Relaxed structures: IrNiGeSi

Shear strain was applied to IrNiGeSi between [010] and [001]. The strain is the decrease of the right angle between them, in hundredths of a radian. Indices refer to the conventional cell of the ordered crystal (Pmn21). Only the atoms relaxed in the strained cells.

IrNiGeSi (Pmn21), +1.5% shear strain between [010] and [001], relaxed in PBEsol (VASP):
{"group": "Pm", "cell": {"a": 5.298, "b": 3.507, "c": 5.935, "beta": 90.86}, "sites": [["Ge", "1a", 0.4366, 0, 0.9188], ["Ge", "1b", 0.5617, 0.5, 0.418], ["Ir", "1a", 0.7695, 0, 0.1957], ["Ir", "1b", 0.2314, 0.5, 0.6943], ["Ni", "1a", 0.2521, 0, 0.304], ["Ni", "1b", 0.7484, 0.5, 0.8029], ["Si", "1a", 0.9352, 0, 0.5835], ["Si", "1b", 0.0651, 0.5, 0.0829]]}

IrNiGeSi (Pmn21), +3% shear strain between [010] and [001], relaxed in PBEsol (VASP):
{"group": "Pm", "cell": {"a": 5.298, "b": 3.507, "c": 5.935, "beta": 91.72}, "sites": [["Ge", "1a", 0.4355, 0, 0.9191], ["Ge", "1b", 0.5611, 0.5, 0.4176], ["Ir", "1a", 0.7699, 0, 0.1963], ["Ir", "1b", 0.2318, 0.5, 0.6934], ["Ni", "1a", 0.2524, 0, 0.3045], ["Ni", "1b", 0.7486, 0.5, 0.8023], ["Si", "1a", 0.9352, 0, 0.5839], ["Si", "1b", 0.0655, 0.5, 0.0829]]}

IrNiGeSi (Pmn21), +4.5% shear strain between [010] and [001], relaxed in PBEsol (VASP):
{"group": "Pm", "cell": {"a": 5.299, "b": 3.507, "c": 5.936, "beta": 92.58}, "sites": [["Ge", "1a", 0.4344, 0, 0.9194], ["Ge", "1b", 0.5605, 0.5, 0.4171], ["Ir", "1a", 0.7704, 0, 0.1968], ["Ir", "1b", 0.2322, 0.5, 0.6924], ["Ni", "1a", 0.2527, 0, 0.3049], ["Ni", "1b", 0.7488, 0.5, 0.8018], ["Si", "1a", 0.9351, 0, 0.5846], ["Si", "1b", 0.0659, 0.5, 0.083]]}
